Relaxed structures: Ge2SiN4

In Ge2SiN4, every Ge atom was replaced by C or Hf. Each began in the structure of Ge2SiN4, and the atoms and the lattice relaxed within its symmetry.

C2SiN4 (Cc), relaxed in PBE (GPAW):
{"group": "Cc", "cell": {"a": 5.935, "b": 8.762, "c": 4.879, "beta": 123.26}, "sites": [["C", "4a", 0.2647, 0.3833, 0.2698], ["C", "4a", 0.3685, 0.3515, 0.8249], ["N", "4a", 0.2602, 0.3006, 0.5276], ["N", "4a", 0.3161, 0.2775, 0.0504], ["N", "4a", 0.4797, 0.4975, 0.4144], ["N", "4a", 0.4932, 0.0506, 0.5394], ["Si", "4a", 0.3177, 0.077, 0.1236]]}

Hf2SiN4 (Cc), held on the lattice of Ge2SiN4, relaxed in PBE (GPAW):
{"group": "Cc", "cell": {"a": 6.806, "b": 9.556, "c": 5.853, "beta": 125.43}, "sites": [["Hf", "4a", 0.0311, 0.2536, 0.512], ["Hf", "4a", 0.2509, 0.365, 0.2321], ["N", "4a", 0.1845, 0.2023, 0.9533], ["N", "4a", 0.361, 0.2373, 0.5796], ["N", "4a", 0.4475, 0.0037, 0.9397], ["N", "4a", 0.4702, 0.4625, 0.9669], ["Si", "4a", 0.2548, 0.0216, 0.0664]]}
